Relaxed structures: NbVAs4

Films of NbVAs4 with (010) faces were cut to different thicknesses. Each has the bulk's composition, and bare surfaces. Indices refer to the conventional cell of the ordered crystal (Cm). The in-plane lattice was held at the bulk's, and all atoms relaxed.

The (010) surface of NbVAs4 (Cm), 5.0 Å film, relaxed in PBE (GPAW):
18
Lattice="8.6469 -0.0013 0 -2.774 7.1849 0 0 0 16.3534" pbc="T T F"
As 5.249 1.126 6.28
As 0.312 1.441 6.528
Nb 1.47 3.778 6.527
As 0.697 6.387 6.491
As 5.744 5.49 6.869
V 4.279 3.443 7.06
Nb 7.234 0.271 8.177
As 2.494 2.01 8.177
As 6.384 2.613 8.177
As -0.383 4.314 8.177
As 2.777 5.331 8.177
V -1.153 6.785 8.177
V 4.279 3.443 9.294
As 5.744 5.49 9.484
As 0.312 1.441 9.826
Nb 1.47 3.778 9.826
As 0.697 6.387 9.863
As 5.249 1.126 10.073

The (010) surface of NbVAs4 (Cm), 6.7 Å film, relaxed in PBE (GPAW):
24
Lattice="8.6469 -0.0013 0 -2.774 7.1849 0 0 0 18.0302" pbc="T T F"
As 5.173 0.943 6.411
As 0.569 6.347 6.444
As 0.443 1.59 6.549
As 5.461 5.472 6.535
Nb 1.507 3.885 6.632
V 4.392 3.293 6.763
Nb 7.239 0.3 8.081
V -1.317 6.884 8.128
As 2.67 2.081 8.189
As 6.265 2.835 8.216
As -0.432 4.415 8.189
As 3.266 5.057 8.198
As 5.278 0.822 9.841
As 0.33 1.465 9.832
As 5.606 5.673 9.841
As 0.554 6.429 9.814
V 4.394 3.291 9.903
Nb 1.528 3.893 9.949
V -1.319 6.886 11.268
Nb 7.217 0.292 11.398
As 2.525 1.881 11.495
As 3.38 5.182 11.481
As 6.279 2.754 11.587
As -0.537 4.536 11.619

The (010) surface of NbVAs4 (Cm), 8.4 Å film, relaxed in PBE (GPAW):
30
Lattice="8.6469 -0.0013 0 -2.774 7.1849 0 0 0 19.7069" pbc="T T F"
As 5.179 0.932 6.395
As 0.559 6.358 6.431
As 5.439 5.48 6.529
As 0.436 1.582 6.557
Nb 1.49 3.884 6.625
V 4.405 3.282 6.766
Nb 7.228 0.293 8.112
As 2.675 2.068 8.166
As 6.284 2.813 8.206
As -0.465 4.442 8.157
As 3.274 5.054 8.177
V -1.297 6.899 8.164
As 5.27 0.804 9.853
As 0.321 1.415 9.853
V 4.382 3.297 9.853
Nb 1.517 3.887 9.853
As 5.643 5.742 9.853
As 0.546 6.437 9.853
As 2.675 2.068 11.541
As 6.284 2.813 11.501
As 3.274 5.054 11.53
V -1.297 6.899 11.543
Nb 7.228 0.293 11.595
As -0.465 4.442 11.55
V 4.405 3.282 12.94
Nb 1.49 3.884 13.082
As 0.436 1.582 13.15
As 5.439 5.48 13.178
As 5.179 0.932 13.312
As 0.559 6.358 13.276

The (010) surface of NbVAs4 (Cm), 10.1 Å film, relaxed in PBE (GPAW):
36
Lattice="8.6469 -0.0013 0 -2.774 7.1849 0 0 0 21.3836" pbc="T T F"
As 5.17 0.946 6.401
As 0.568 6.351 6.437
As 5.456 5.488 6.537
As 0.431 1.575 6.565
Nb 1.494 3.872 6.626
V 4.396 3.306 6.766
Nb 7.213 0.297 8.103
As 2.686 2.07 8.17
As 6.277 2.822 8.208
As -0.462 4.434 8.158
As 3.254 5.055 8.192
V -1.294 6.888 8.159
As 5.234 0.826 9.834
As 0.324 1.421 9.828
As 5.652 5.716 9.823
V 4.392 3.3 9.885
Nb 1.508 3.878 9.882
As 0.556 6.409 9.853
Nb 7.219 0.285 11.501
As 6.266 2.816 11.53
As -0.476 4.419 11.549
V -1.318 6.893 11.498
As 2.715 2.124 11.56
As 3.26 5.013 11.556
As 5.249 0.84 13.225
As 0.318 1.463 13.192
V 4.416 3.295 13.225
As 5.622 5.662 13.214
As 0.566 6.415 13.175
Nb 1.503 3.89 13.281
V -1.314 6.899 14.618
Nb 7.204 0.279 14.757
As 2.52 1.896 14.847
As 3.368 5.167 14.819
As 6.278 2.758 14.946
As -0.54 4.539 14.982
